Sn3ZnS4 (Pm-3m)

The starting structure is that of Mg3ZnO4 (Pm-3m), with O replaced by S and Mg replaced by Sn.

Structure relaxed by PBEsol in the program VASP. Relaxed separately: the machine-learned potential PET-OMat-S and r2SCAN (VASP).

Computing times, on virtual CPUs of a shared Intel Xeon server
Method | k-points | One run
PBEsol (VASP) | 7×7×7 | 55 s on 1 CPU
r2SCAN (VASP) | 7×7×7 | 3 min on 1 CPU
PET-OMat-S | n/a | under 1 s on 1 CPU
One run is the wall time to compute the 8-atom cell from scratch, at fixed geometry with those k-points, plus any analysis of its bands, orbitals and charges, which differs between methods.

A machine-learned potential finds that this structure, once disturbed, distorts and gains at least 101 meV per atom. The formation energy's elemental references include the S8 molecule. The density of states is a broadened average over interpolated bands, and can be 20% or more from the value at the Fermi level itself.

Property | Method and value
Formation energy (eV/atom) | PBEsol gives −0.394, PET-OMat-S gives −0.359
Volume per atom (Å³) | PBEsol gives 21.83, PET-OMat-S gives 23.16, r2SCAN gives 22.41
Bulk modulus (GPa) | PBEsol gives 65, PET-OMat-S gives 56
Density of states at E_F (states/eV per atom) | PBEsol gives 0.21, r2SCAN gives 0.18
Shear modulus (GPa) | PBEsol gives 28, PET-OMat-S gives 26
Debye temperature from elasticity (K) | PBEsol gives 278, PET-OMat-S gives 268
Highest phonon at Γ (cm⁻¹) | PET-OMat-S gives 126

It has no band gap in PBEsol.

At 0 K, local-orbital LDA in the program CP2K finds it unstable, with imaginary vibration at the zone centre (down to 103i cm⁻¹).

The crystal is cubic (Pm-3m). Its primitive cell in extended XYZ format, in Å:
8
Lattice="5.5892 0 0 0 5.5892 0 0 0 5.5892" pbc="T T T"
S 2.795 0 0
S 2.795 2.795 2.795
S 0 0 2.795
S 0 2.795 0
Zn 0 0 0
Sn 0 2.795 2.795
Sn 2.795 0 2.795
Sn 2.795 2.795 0